Computed properties of Pt4Pd3Si (I4/mmm)

This crystal was derived from Pt4Pd3Al (I4/mmm) by replacing Al by Si.

Method
Structure relaxed by r2SCAN in a DFT program. Relaxed separately: the hybrid HSE06, PBEsol and the machine-learned potential SevenNet-0.

Computing times, on virtual CPUs of a shared AMD EPYC server
Method | k-points | One run
r2SCAN | 10×10×10 | 86 s on 1 CPU
PBEsol | 10×10×10 | 71 s on 1 CPU
r2SCAN+D3(BJ)-ATM+SOC | 10×10×10 | 71 s on 4 CPUs
HSE06 | 8×8×8 | 62 s on 12 CPUs
SevenNet-0 | n/a | under 1 s on 1 CPU
One run is the wall time to compute the 8-atom cell from scratch, at fixed geometry with those k-points, plus any analysis of its bands, orbitals and charges, which differs between methods.

HSE06 tends to make a metal's bands too wide and its moments too large, so a GGA is often nearer to measurement. The density of states is a broadened average over interpolated bands, and can be 20% or more from the value at the Fermi level itself.

Properties
Property | r2SCAN | HSE06 | PBEsol | SevenNet-0
Formation energy (eV/atom) | −0.227 | −0.297 | −0.251 | −0.245
Volume per atom (Å³) | 14.71 | 14.60 | 14.45 | 15.12
Bulk modulus (GPa) | n/a | n/a | 246 | 194
Density of states at E_F (states/eV per atom) | 0.96 | 0.73 | 1.00 | n/a
Shear modulus (GPa) | n/a | n/a | 57 | 26
Debye temperature from elasticity (K) | n/a | n/a | 260 | 179
Highest phonon at Γ (cm⁻¹) | 250 | 256 | 254 | 195

It has no band gap in r2SCAN, and the states at the Fermi level are mainly Pt d and Pd d. It has none in HSE06 either.

Stability
At 0 K, r2SCAN finds no imaginary vibration at the zone centre, though SevenNet-0 finds it unstable, with imaginary vibration at the zone centre (down to 122i cm⁻¹).

Structure
The crystal is tetragonal (I4/mmm). Its primitive cell in extended XYZ format, in Å:
8
Lattice="0 -3.9468 0 -3.9468 0 0 1.9734 -1.9734 -7.5548" pbc="T T T"
Si -1.973 -1.973 0
Pd 0 0 0
Pd -1.973 -1.973 -3.809
Pd 0 -3.947 -3.746
Pt -1.973 -3.947 -5.775
Pt 0 -1.973 -1.78
Pt 0 -1.973 -5.775
Pt -1.973 -3.947 -1.78